Relaxed structures: Al3P2As

Films of Al3P2As with (11-20) faces were cut to different thicknesses. Each has the bulk's composition, and bare surfaces. Indices refer to the conventional cell of the ordered crystal (P3m1). On the cubic axes of the simpler crystal in which P and As aren't told apart, (11-20) is of the type {110}. The in-plane lattice was held at the bulk's, and all atoms relaxed.

The (11-20) surface of Al3P2As (P3m1), 3.9 Å film, relaxed in PBE (GPAW):
12
Lattice="9.6767 0 0 0 6.8385 0 0 0 14.9729" pbc="T T F"
As 0.936 1.334 6.18
P 7.381 3.625 6.366
P 4.177 5.862 6.366
Al 3.116 0.926 7.231
Al 9.523 3.255 7.248
Al 6.316 5.513 7.254
Al 6.316 2.094 7.719
Al 3.116 4.346 7.741
Al 9.523 6.675 7.725
P 7.381 0.206 8.607
P 4.177 2.442 8.607
As 0.936 4.753 8.793

The (11-20) surface of Al3P2As (P3m1), 5.9 Å film, relaxed in PBE (GPAW):
18
Lattice="9.6767 0 0 0 6.8385 0 0 0 16.9458" pbc="T T F"
As 0.794 1.102 6.197
P 7.219 3.43 6.354
P 4.076 5.712 6.352
Al 9.499 3.243 6.847
Al 3.141 0.956 6.89
Al 6.336 5.526 6.91
Al 0.101 0.235 8.473
P 7.361 0.172 8.473
P 4.149 2.429 8.473
Al 6.566 2.463 8.473
As 0.931 4.727 8.473
Al 3.435 4.748 8.473
Al 6.336 5.526 10.036
Al 3.141 0.956 10.056
Al 9.499 3.243 10.098
P 7.219 3.43 10.592
P 4.076 5.712 10.594
As 0.794 1.102 10.749

The (11-20) surface of Al3P2As (P3m1), 7.9 Å film, relaxed in PBE (GPAW):
24
Lattice="9.6767 0 0 0 6.8385 0 0 0 18.9188" pbc="T T F"
As 0.802 1.107 6.147
P 7.221 3.431 6.352
P 4.064 5.704 6.357
Al 9.474 3.186 6.939
Al 3.097 0.904 7.006
Al 6.292 5.477 7.024
Al 0.033 0.145 8.306
Al 6.531 2.394 8.372
Al 3.371 4.668 8.374
P 7.318 0.121 8.527
P 4.131 2.383 8.525
As 0.888 4.674 8.524
As 0.888 1.254 10.395
P 7.318 3.54 10.391
P 4.131 5.802 10.394
Al 3.371 1.249 10.545
Al 6.531 5.814 10.546
Al 0.033 3.565 10.613
Al 6.292 2.057 11.895
Al 3.097 4.324 11.913
Al 9.474 6.605 11.98
P 7.221 0.011 12.567
P 4.064 2.285 12.561
As 0.802 4.526 12.772

The (11-20) surface of Al3P2As (P3m1), 9.9 Å film, relaxed in PBE (GPAW):
30
Lattice="9.6767 0 0 0 6.8385 0 0 0 20.8917" pbc="T T F"
As 0.78 1.067 6.157
P 7.191 3.398 6.374
P 4.046 5.678 6.383
Al 9.456 3.158 6.895
Al 3.08 0.886 6.987
Al 6.279 5.456 7.011
Al 0.03 0.13 8.342
Al 6.515 2.383 8.419
As 0.885 4.662 8.442
Al 3.367 4.659 8.423
P 7.318 0.116 8.493
P 4.119 2.375 8.491
As 0.853 1.197 10.446
Al 3.346 1.217 10.446
P 7.262 3.486 10.446
Al 9.663 3.515 10.446
P 4.116 5.763 10.446
Al 6.525 5.786 10.446
P 7.318 0.116 12.399
P 4.119 2.375 12.4
As 0.885 4.662 12.45
Al 0.03 0.13 12.549
Al 6.515 2.383 12.473
Al 3.367 4.659 12.469
Al 3.08 0.886 13.904
Al 6.279 5.456 13.881
Al 9.456 3.158 13.996
P 7.191 3.398 14.518
P 4.046 5.678 14.509
As 0.78 1.067 14.735
